Relaxed structures: Ca3STe2

Films of Ca3STe2 with (10-10) faces were cut to different thicknesses. Each has the bulk's composition, and bare surfaces. Indices refer to the conventional cell of the ordered crystal (P63/mmc). The in-plane lattice was held at the bulk's, and all atoms relaxed.

Ca3STe2 (P63/mmc), relaxed in r2SCAN+SOC (our DFT code):
{"group": "P6_3/mmc", "cell": {"a": 4.297, "c": 22.038}, "sites": [["Ca", "2a", 0, 0, 0], ["Ca", "4f", "1/3", "2/3", 0.1734], ["S", "2b", 0, 0, 0.25], ["Te", "4f", "1/3", "2/3", 0.5867]]}

Ca3STe2 (P63/mmc), relaxed in PBEsol+D3(BJ) (SIESTA):
{"group": "P6_3/mmc", "cell": {"a": 4.184, "c": 21.629}, "sites": [["Ca", "2a", 0, 0, 0], ["Ca", "4f", "1/3", "2/3", 0.1739], ["S", "2b", 0, 0, 0.25], ["Te", "4f", "1/3", "2/3", 0.5868]]}

The (10-10) surface of Ca3STe2 (P63/mmc), 3.7 Å film, relaxed in HSE06 (our DFT code):
12
Lattice="4.2946 0 0 0 22.068 0 0 0 15.4448" pbc="T T F"
Ca 0 14.772 5.44
S 2.147 16.551 5.384
Ca 0 18.33 5.44
Te 0 11.954 5.752
Te 0 21.148 5.752
Ca 2.147 0 7.722
Ca 2.147 11.034 7.722
Te 0 0.92 9.693
Te 0 10.114 9.693
Ca 0 3.738 10.005
Ca 0 7.296 10.005
S 2.147 5.517 10.06

The (10-10) surface of Ca3STe2 (P63/mmc), 3.7 Å film, relaxed in PBEsol (our DFT code):
12
Lattice="4.2345 0 0 0 21.8305 0 0 0 15.4448" pbc="T T F"
Ca 0 14.607 5.493
S 2.117 16.373 5.454
Ca 0 18.138 5.493
Te 0 11.801 5.748
Te 0 20.945 5.748
Ca 2.117 0 7.722
Ca 2.117 10.915 7.722
Te 0 0.886 9.697
Te 0 10.03 9.697
Ca 0 3.692 9.952
S 2.117 5.458 9.99
Ca 0 7.223 9.952

The (10-10) surface of Ca3STe2 (P63/mmc), 3.7 Å film, relaxed in r2SCAN (our DFT code):
12
Lattice="4.2972 0 0 0 22.0374 0 0 0 15.4448" pbc="T T F"
Ca 0 14.754 5.442
S 2.149 16.528 5.398
Ca 0 18.302 5.442
Te 0 11.936 5.751
Te 0 21.12 5.751
Ca 2.149 0 7.722
Ca 2.149 11.019 7.722
Te 0 0.918 9.694
Te 0 10.101 9.694
Ca 0 3.735 10.003
S 2.149 5.509 10.047
Ca 0 7.284 10.003

The (10-10) surface of Ca3STe2 (P63/mmc), 3.7 Å film, relaxed in r2SCAN+SOC (our DFT code):
12
Lattice="4.2968 0 0 0 22.0387 0 0 0 15.4448" pbc="T T F"
Ca 0 14.754 5.41
S 2.148 16.529 5.359
Ca 0 18.304 5.41
Te 0 11.938 5.751
Te 0 21.12 5.751
Ca 2.148 0 7.722
Ca 2.148 11.019 7.722
Te 0 0.919 9.693
Te 0 10.101 9.693
Ca 0 3.735 10.034
Ca 0 7.285 10.034
S 2.148 5.51 10.086

The (10-10) surface of Ca3STe2 (P63/mmc), 3.7 Å film, relaxed in PBEsol+D3(BJ) (SIESTA):
12
Lattice="4.1842 0 0 0 21.6272 0 0 0 15.4448" pbc="T T F"
Te 0 11.618 5.691
Te 0 20.823 5.691
Ca 0 14.438 5.792
Ca 0 18.002 5.792
S 2.092 16.22 5.865
Ca 2.092 0 7.722
Ca 2.092 10.814 7.722
S 2.092 5.407 9.58
Ca 0 3.625 9.653
Ca 0 7.189 9.653
Te 0 0.804 9.753
Te 0 10.009 9.753

The (10-10) surface of Ca3STe2 (P63/mmc), 7.3 Å film, relaxed in HSE06 (our DFT code):
24
Lattice="4.2946 0 0 0 22.068 0 0 0 19.112" pbc="T T F"
S 2.147 5.517 5.6
Ca 0 3.947 6.398
Ca 0 7.087 6.398
Te 0 13.674 6.776
Te 0 19.428 6.776
Ca 2.147 11.823 7.666
Ca 2.147 21.279 7.666
Te 0 1.594 8.208
Te 0 9.44 8.208
S 0 5.517 8.754
Ca 0 14.662 9.513
Ca 0 18.44 9.513
Ca 2.147 3.628 9.599
Ca 2.147 7.406 9.599
S 2.147 16.551 10.358
Te 2.147 12.628 10.904
Te 2.147 20.474 10.904
Ca 0 0.789 11.446
Ca 0 10.245 11.446
Te 2.147 2.64 12.336
Te 2.147 8.394 12.336
Ca 2.147 14.981 12.714
Ca 2.147 18.121 12.714
S 0 16.551 13.512

The (10-10) surface of Ca3STe2 (P63/mmc), 7.3 Å film, relaxed in PBEsol (our DFT code):
24
Lattice="4.2345 0 0 0 21.8305 0 0 0 19.112" pbc="T T F"
S 2.117 5.458 5.647
Ca 0 3.897 6.437
Ca 0 7.019 6.437
Te 0 13.54 6.806
Te 0 19.205 6.806
Ca 2.117 11.69 7.697
Ca 2.117 21.056 7.697
Te 0 1.568 8.246
Te 0 9.347 8.246
S 0 5.458 8.759
Ca 0 14.51 9.525
Ca 0 18.236 9.525
Ca 2.117 3.595 9.587
Ca 2.117 7.321 9.587
S 2.117 16.373 10.353
Te 2.117 12.483 10.866
Te 2.117 20.263 10.866
Ca 0 0.774 11.415
Ca 0 10.141 11.415
Te 2.117 2.625 12.306
Te 2.117 8.29 12.306
Ca 2.117 14.812 12.675
Ca 2.117 17.934 12.675
S 0 16.373 13.465

The (10-10) surface of Ca3STe2 (P63/mmc), 7.3 Å film, relaxed in r2SCAN (our DFT code):
24
Lattice="4.2972 0 0 0 22.0374 0 0 0 19.112" pbc="T T F"
S 2.149 5.509 5.61
Ca 0 3.94 6.4
Ca 0 7.079 6.4
Te 0 13.669 6.791
Te 0 19.387 6.791
Ca 2.149 11.81 7.673
Ca 2.149 21.246 7.673
Te 0 1.586 8.212
Te 0 9.432 8.212
S 0 5.509 8.755
Ca 0 14.647 9.528
Ca 0 18.409 9.528
Ca 2.149 3.629 9.584
Ca 2.149 7.39 9.584
S 2.149 16.528 10.357
Te 2.149 12.605 10.9
Te 2.149 20.451 10.9
Ca 0 0.792 11.439
Ca 0 10.227 11.439
Te 2.149 2.651 12.321
Te 2.149 8.368 12.321
Ca 2.149 14.959 12.712
Ca 2.149 18.098 12.712
S 0 16.528 13.502

The (10-10) surface of Ca3STe2 (P63/mmc), 7.3 Å film, relaxed in r2SCAN+SOC (our DFT code):
24
Lattice="4.2968 0 0 0 22.0387 0 0 0 19.112" pbc="T T F"
S 2.148 5.51 5.607
Ca 0 3.94 6.396
Ca 0 7.08 6.396
Te 0 13.673 6.795
Te 0 19.385 6.795
Ca 2.148 11.813 7.675
Ca 2.148 21.246 7.675
Te 0 1.586 8.209
Te 0 9.433 8.209
S 0 5.51 8.751
Ca 0 14.649 9.532
Ca 0 18.409 9.532
Ca 2.148 3.63 9.58
Ca 2.148 7.39 9.58
S 2.148 16.529 10.361
Te 2.148 12.605 10.903
Te 2.148 20.453 10.903
Ca 0 0.793 11.437
Ca 0 10.226 11.437
Te 2.148 2.654 12.317
Te 2.148 8.366 12.317
Ca 2.148 14.959 12.716
Ca 2.148 18.099 12.716
S 0 16.529 13.505

The (10-10) surface of Ca3STe2 (P63/mmc), 7.3 Å film, relaxed in PBEsol+D3(BJ) (SIESTA):
24
Lattice="4.1842 0 0 0 21.6272 0 0 0 19.112" pbc="T T F"
S 2.092 5.407 5.591
Ca 0 3.835 6.406
Ca 0 6.979 6.406
Te 0 13.519 6.811
Te 0 18.922 6.811
Ca 2.092 11.644 7.699
Ca 2.092 20.796 7.699
Te 0 1.522 8.234
Te 0 9.292 8.234
S 0 5.407 8.718
Ca 2.092 3.565 9.557
Ca 2.092 7.248 9.557
Ca 0 14.379 9.555
Ca 0 18.062 9.555
S 2.092 16.22 10.394
Te 2.092 12.336 10.878
Te 2.092 20.105 10.878
Ca 0 0.831 11.413
Ca 0 9.983 11.413
Te 2.092 2.705 12.301
Te 2.092 8.109 12.301
Ca 2.092 14.648 12.706
Ca 2.092 17.792 12.706
S 0 16.22 13.521

The (10-10) surface of Ca3STe2 (P63/mmc), 11.0 Å film, relaxed in HSE06 (our DFT code):
36
Lattice="4.2946 0 0 0 22.068 0 0 0 22.7792" pbc="T T F"
S 2.147 5.517 5.998
Te 0 13.486 6.415
Te 0 19.616 6.415
Ca 0 3.953 6.781
Ca 0 7.081 6.781
Ca 2.147 11.701 7.415
Ca 2.147 21.401 7.415
Te 0 1.636 8.574
Te 0 9.398 8.574
Ca 0 14.757 9.092
Ca 0 18.345 9.092
S 0 5.517 9.172
Ca 2.147 3.73 10.104
Ca 2.147 7.304 10.104
S 2.147 16.551 10.187
Te 2.147 12.861 10.316
Te 2.147 20.241 10.316
Ca 0 0 11.39
Ca 0 11.034 11.39
Te 2.147 1.827 12.463
Te 2.147 9.207 12.463
S 2.147 5.517 12.593
Ca 2.147 14.764 12.675
Ca 2.147 18.338 12.675
S 0 16.551 13.607
Ca 0 3.723 13.687
Ca 0 7.311 13.687
Te 0 12.67 14.206
Te 0 20.432 14.206
Ca 2.147 0.667 15.364
Ca 2.147 10.367 15.364
Ca 0 14.987 15.998
Ca 0 18.115 15.998
Te 0 2.452 16.364
Te 0 8.582 16.364
S 2.147 16.551 16.782

The (10-10) surface of Ca3STe2 (P63/mmc), 11.0 Å film, relaxed in PBEsol (our DFT code):
36
Lattice="4.2345 0 0 0 21.8305 0 0 0 22.7792" pbc="T T F"
S 2.117 5.458 6.053
Te 0 13.349 6.492
Te 0 19.397 6.492
Ca 0 3.904 6.834
Ca 0 7.011 6.834
Ca 2.117 11.552 7.473
Ca 2.117 21.194 7.473
Te 0 1.612 8.63
Te 0 9.304 8.63
Ca 0 14.608 9.147
Ca 0 18.138 9.147
S 0 5.458 9.185
Ca 2.117 3.69 10.112
Ca 2.117 7.225 10.112
S 2.117 16.373 10.244
Te 2.117 12.722 10.321
Te 2.117 20.024 10.321
Ca 0 0 11.39
Ca 0 10.915 11.39
Te 2.117 1.807 12.458
S 2.117 5.458 12.535
Te 2.117 9.109 12.458
Ca 2.117 14.606 12.667
Ca 2.117 18.14 12.667
Ca 0 3.693 13.632
Ca 0 7.223 13.632
S 0 16.373 13.594
Te 0 12.527 14.149
Te 0 20.219 14.149
Ca 2.117 0.636 15.307
Ca 2.117 10.279 15.307
Ca 0 14.819 15.945
Ca 0 17.926 15.945
Te 0 2.433 16.287
Te 0 8.482 16.287
S 2.117 16.373 16.726

The (10-10) surface of Ca3STe2 (P63/mmc), 11.0 Å film, relaxed in r2SCAN (our DFT code):
36
Lattice="4.2972 0 0 0 22.0374 0 0 0 22.7792" pbc="T T F"
S 2.149 5.509 6.006
Te 0 13.484 6.432
Te 0 19.572 6.432
Ca 0 3.947 6.784
Ca 0 7.072 6.784
Ca 2.149 11.688 7.418
Ca 2.149 21.368 7.418
Te 0 1.627 8.573
Te 0 9.391 8.573
Ca 0 14.743 9.112
Ca 0 18.313 9.112
S 0 5.509 9.175
Ca 2.149 3.724 10.101
Ca 2.149 7.295 10.101
S 2.149 16.528 10.207
Te 2.149 12.842 10.315
Te 2.149 20.214 10.315
Ca 0 0 11.39
Ca 0 11.019 11.39
Te 2.149 1.823 12.464
Te 2.149 9.195 12.464
S 2.149 5.509 12.572
Ca 2.149 14.743 12.678
Ca 2.149 18.313 12.678
S 0 16.528 13.605
Ca 0 3.724 13.667
Ca 0 7.294 13.667
Te 0 12.646 14.206
Te 0 20.41 14.206
Ca 2.149 0.669 15.361
Ca 2.149 10.349 15.361
Ca 0 14.966 15.996
Ca 0 18.09 15.996
Te 0 2.465 16.347
Te 0 8.554 16.347
S 2.149 16.528 16.773

The (10-10) surface of Ca3STe2 (P63/mmc), 11.0 Å film, relaxed in r2SCAN+SOC (our DFT code):
36
Lattice="4.2968 0 0 0 22.0387 0 0 0 22.7792" pbc="T T F"
S 2.148 5.51 6.008
Te 0 13.483 6.429
Te 0 19.576 6.429
Ca 0 3.948 6.786
Ca 0 7.072 6.786
Ca 2.148 11.687 7.417
Ca 2.148 21.372 7.417
Te 0 1.627 8.574
Te 0 9.392 8.574
Ca 0 14.744 9.109
Ca 0 18.315 9.109
S 0 5.51 9.177
Ca 2.148 3.725 10.104
Ca 2.148 7.294 10.104
S 2.148 16.529 10.204
Te 2.148 12.842 10.313
Te 2.148 20.216 10.313
Ca 0 0 11.39
Ca 0 11.019 11.39
Te 2.148 1.823 12.466
Te 2.148 9.196 12.466
S 2.148 5.51 12.575
Ca 2.148 14.744 12.676
Ca 2.148 18.314 12.676
S 0 16.529 13.602
Ca 0 3.724 13.67
Ca 0 7.295 13.67
Te 0 12.647 14.205
Te 0 20.411 14.205
Ca 2.148 0.667 15.362
Ca 2.148 10.352 15.362
Ca 0 14.967 15.994
Ca 0 18.091 15.994
Te 0 2.463 16.35
Te 0 8.556 16.35
S 2.148 16.529 16.771

The (10-10) surface of Ca3STe2 (P63/mmc), 11.0 Å film, relaxed in PBEsol+D3(BJ) (SIESTA):
36
Lattice="4.1842 0 0 0 21.6272 0 0 0 22.7792" pbc="T T F"
S 2.092 5.407 6.038
Te 0 13.288 6.487
Te 0 19.153 6.487
Ca 0 3.847 6.847
Ca 0 6.967 6.847
Ca 2.092 11.473 7.475
Ca 2.092 20.968 7.475
Te 0 1.574 8.651
Te 0 9.239 8.651
S 0 5.407 9.192
Ca 0 14.488 9.156
Ca 0 17.953 9.156
Ca 2.092 3.649 10.115
Ca 2.092 7.165 10.115
Te 2.092 12.602 10.32
S 2.092 16.22 10.279
Te 2.092 19.839 10.32
Ca 0 0 11.39
Ca 0 10.814 11.39
Te 2.092 1.788 12.459
S 2.092 5.407 12.501
Te 2.092 9.025 12.459
Ca 2.092 14.462 12.664
Ca 2.092 17.978 12.664
Ca 0 3.674 13.623
Ca 0 7.139 13.623
S 0 16.22 13.587
Te 0 12.388 14.128
Te 0 20.053 14.128
Ca 2.092 0.66 15.305
Ca 2.092 10.154 15.305
Ca 0 14.66 15.933
Ca 0 17.781 15.933
Te 0 2.474 16.292
Te 0 8.339 16.292
S 2.092 16.22 16.741
